Relaxed structures: PdAu2In4

In PdAu2In4, every Pd atom was replaced by Ni or Cu. Each began in the structure of PdAu2In4, and the atoms and the lattice relaxed within its symmetry.

PdAu2In4 (R-3m), relaxed in r2SCAN+rVV10 (our DFT code):
{"group": "R-3m", "cell": {"a": 4.304, "c": 28.727}, "sites": [["Au", "6c", 0, 0, 0.0952], ["In", "6c", 0, 0, 0.1979], ["In", "6c", 0, 0, 0.3768], ["Pd", "3a", 0, 0, 0]]}

PdAu2In4 (R-3m), relaxed in TM (VASP):
{"group": "R-3m", "cell": {"a": 4.296, "c": 28.698}, "sites": [["Au", "6c", 0, 0, 0.095], ["In", "6c", 0, 0, 0.1976], ["In", "6c", 0, 0, 0.3768], ["Pd", "3a", 0, 0, 0]]}

PdAu2In4 (R-3m), relaxed in HSE06 (our DFT code):
{"group": "R-3m", "cell": {"a": 4.338, "c": 28.94}, "sites": [["Au", "6c", 0, 0, 0.0952], ["In", "6c", 0, 0, 0.198], ["In", "6c", 0, 0, 0.3764], ["Pd", "3a", 0, 0, 0]]}

NiAu2In4 (R-3m), relaxed in PBEsol (our DFT code):
{"group": "R-3m", "cell": {"a": 4.257, "c": 28.114}, "sites": [["Au", "6c", 0, 0, 0.0911], ["In", "6c", 0, 0, 0.1987], ["In", "6c", 0, 0, 0.3714], ["Ni", "3a", 0, 0, 0]]}

NiAu2In4 (R-3m), relaxed in r2SCAN+rVV10 (our DFT code):
{"group": "R-3m", "cell": {"a": 4.251, "c": 28.231}, "sites": [["Au", "6c", 0, 0, 0.091], ["In", "6c", 0, 0, 0.1985], ["In", "6c", 0, 0, 0.3713], ["Ni", "3a", 0, 0, 0]]}

NiAu2In4 (R-3m), relaxed in HSE06 (our DFT code):
{"group": "R-3m", "cell": {"a": 4.279, "c": 28.491}, "sites": [["Au", "6c", 0, 0, 0.0911], ["In", "6c", 0, 0, 0.1986], ["In", "6c", 0, 0, 0.3713], ["Ni", "3a", 0, 0, 0]]}

CuAu2In4 (R-3m), relaxed in TM (VASP):
{"group": "R-3m", "cell": {"a": 4.334, "c": 27.485}, "sites": [["Au", "6c", 0, 0, 0.093], ["Cu", "3a", 0, 0, 0], ["In", "6c", 0, 0, 0.199], ["In", "6c", 0, 0, 0.3749]]}

CuAu2In4 (R-3m), relaxed in HSE06 (our DFT code):
{"group": "R-3m", "cell": {"a": 4.386, "c": 27.86}, "sites": [["Au", "6c", 0, 0, 0.0936], ["Cu", "3a", 0, 0, 0], ["In", "6c", 0, 0, 0.1992], ["In", "6c", 0, 0, 0.3768]]}

NiAu2In4 (R-3m), held on the lattice of PdAu2In4, relaxed in r2SCAN (our DFT code):
{"group": "R-3m", "cell": {"a": 4.337, "c": 28.81}, "sites": [["Au", "6c", 0, 0, 0.0904], ["In", "6c", 0, 0, 0.1995], ["In", "6c", 0, 0, 0.3706], ["Ni", "3a", 0, 0, 0]]}

NiAu2In4 (R-3m), held on the lattice of PdAu2In4, relaxed in PBEsol (our DFT code):
{"group": "R-3m", "cell": {"a": 4.308, "c": 28.616}, "sites": [["Au", "6c", 0, 0, 0.0904], ["In", "6c", 0, 0, 0.1993], ["In", "6c", 0, 0, 0.371], ["Ni", "3a", 0, 0, 0]]}

NiAu2In4 (R-3m), held on the lattice of PdAu2In4, relaxed in r2SCAN+rVV10 (our DFT code):
{"group": "R-3m", "cell": {"a": 4.305, "c": 28.718}, "sites": [["Au", "6c", 0, 0, 0.0904], ["In", "6c", 0, 0, 0.1992], ["In", "6c", 0, 0, 0.3709], ["Ni", "3a", 0, 0, 0]]}

NiAu2In4 (R-3m), held on the lattice of PdAu2In4, relaxed in HSE06 (our DFT code):
{"group": "R-3m", "cell": {"a": 4.339, "c": 28.936}, "sites": [["Au", "6c", 0, 0, 0.0906], ["In", "6c", 0, 0, 0.1994], ["In", "6c", 0, 0, 0.3708], ["Ni", "3a", 0, 0, 0]]}
